Relaxed structures: Cd4Se3S

In Cd4Se3S, every Cd atom was replaced by Be, Mg, Zn or Hg. Each began in the structure of Cd4Se3S, and the atoms and the lattice relaxed within its symmetry.

Cd4Se3S (P-43m), relaxed in BLYP (SIESTA):
{"group": "P-43m", "cell": {"a": 6.274}, "sites": [["Cd", "4e", 0.2442, 0.2442, 0.2442], ["S", "1a", 0, 0, 0], ["Se", "3c", 0, 0.5, 0.5]]}

Be4Se3S (P-43m), relaxed in r2SCAN (VASP):
{"group": "P-43m", "cell": {"a": 5.094}, "sites": [["Be", "4e", 0.2432, 0.2432, 0.2432], ["S", "1a", 0, 0, 0], ["Se", "3c", 0, 0.5, 0.5]]}

Mg4Se3S (P-43m), relaxed in r2SCAN (VASP):
{"group": "P-43m", "cell": {"a": 5.866}, "sites": [["Mg", "4e", 0.2435, 0.2435, 0.2435], ["S", "1a", 0, 0, 0], ["Se", "3c", 0, 0.5, 0.5]]}

Hg4Se3S (P-43m), relaxed in BLYP (SIESTA):
{"group": "P-43m", "cell": {"a": 6.376}, "sites": [["Hg", "4e", 0.2438, 0.2438, 0.2438], ["S", "1a", 0, 0, 0], ["Se", "3c", 0, 0.5, 0.5]]}

Hg4Se3S (P-43m), held on the lattice of Cd4Se3S, relaxed in r2SCAN (VASP):
{"group": "P-43m", "cell": {"a": 6.074}, "sites": [["Hg", "4e", 0.2438, 0.2438, 0.2438], ["S", "1a", 0, 0, 0], ["Se", "3c", 0, 0.5, 0.5]]}
